Relaxed structures: InAl4GaN6

Biaxial strain was applied to InAl4GaN6 in the (10-10) plane. Positive strain is tensile. Indices refer to the conventional cell of the ordered crystal (P3m1). The atoms and the rest of the lattice relaxed, so that the only stress is the imposed one.

InAl4GaN6 (P3m1), +1% biaxial strain in the (10-10) plane, relaxed in LDA (VASP):
{"group": "Cm", "cell": {"a": 5.443, "b": 3.195, "c": 15.619, "beta": 90.02}, "sites": [["Al", "2a", 0.3336, 0, 0.0099], ["Al", "2a", 0.3337, 0, 0.3352], ["Al", "2a", 0.334, 0, 0.6533], ["Al", "2a", 0.4997, 0.5, 0.4942], ["Ga", "2a", 0.4994, 0.5, 0.1718], ["In", "2a", 0.4987, 0.5, 0.8298], ["N", "2a", 0.3349, 0, 0.214], ["N", "2a", 0.335, 0, 0.532], ["N", "2a", 0.3353, 0, 0.89], ["N", "2a", 0.4983, 0.5, 0.0468], ["N", "2a", 0.4985, 0.5, 0.373], ["N", "2a", 0.4988, 0.5, 0.6901]]}

InAl4GaN6 (P3m1), +2% biaxial strain in the (10-10) plane, relaxed in LDA (VASP):
{"group": "Cm", "cell": {"a": 5.408, "b": 3.227, "c": 15.773, "beta": 90.04}, "sites": [["Al", "2a", 0.3338, 0, 0.0096], ["Al", "2a", 0.3339, 0, 0.3349], ["Al", "2a", 0.3346, 0, 0.6532], ["Al", "2a", 0.4995, 0.5, 0.494], ["Ga", "2a", 0.4989, 0.5, 0.1716], ["In", "2a", 0.4975, 0.5, 0.8298], ["N", "2a", 0.3365, 0, 0.2141], ["N", "2a", 0.3366, 0, 0.5323], ["N", "2a", 0.3373, 0, 0.8901], ["N", "2a", 0.4968, 0.5, 0.047], ["N", "2a", 0.497, 0.5, 0.3732], ["N", "2a", 0.4976, 0.5, 0.6904]]}

InAl4GaN6 (P3m1), +3% biaxial strain in the (10-10) plane, relaxed in LDA (VASP):
{"group": "Cm", "cell": {"a": 5.374, "b": 3.259, "c": 15.928, "beta": 90.06}, "sites": [["Al", "2a", 0.334, 0, 0.0093], ["Al", "2a", 0.3341, 0, 0.3347], ["Al", "2a", 0.3351, 0, 0.6531], ["Al", "2a", 0.4992, 0.5, 0.4938], ["Ga", "2a", 0.4985, 0.5, 0.1713], ["In", "2a", 0.4963, 0.5, 0.8298], ["N", "2a", 0.338, 0, 0.2142], ["N", "2a", 0.3381, 0, 0.5325], ["N", "2a", 0.3393, 0, 0.8902], ["N", "2a", 0.4953, 0.5, 0.0471], ["N", "2a", 0.4955, 0.5, 0.3734], ["N", "2a", 0.4963, 0.5, 0.6906]]}

InAl4GaN6 (P3m1), +3% biaxial strain in the (10-10) plane, other dimensions held, relaxed in LDA (VASP):
{"group": "Cm", "cell": {"a": 5.48, "b": 3.259, "c": 15.928, "beta": 90.0}, "sites": [["Al", "2a", 0.3337, 0, 0.6651], ["Al", "2a", 0.3338, 0, 0.9906], ["Al", "2a", 0.3341, 0, 0.3467], ["Al", "2a", 0.4996, 0.5, 0.506], ["Ga", "2a", 0.4994, 0.5, 0.8284], ["In", "2a", 0.498, 0.5, 0.1696], ["N", "2a", 0.3359, 0, 0.4677], ["N", "2a", 0.336, 0, 0.786], ["N", "2a", 0.3368, 0, 0.1102], ["N", "2a", 0.4975, 0.5, 0.6269], ["N", "2a", 0.4975, 0.5, 0.9532], ["N", "2a", 0.4978, 0.5, 0.3096]]}
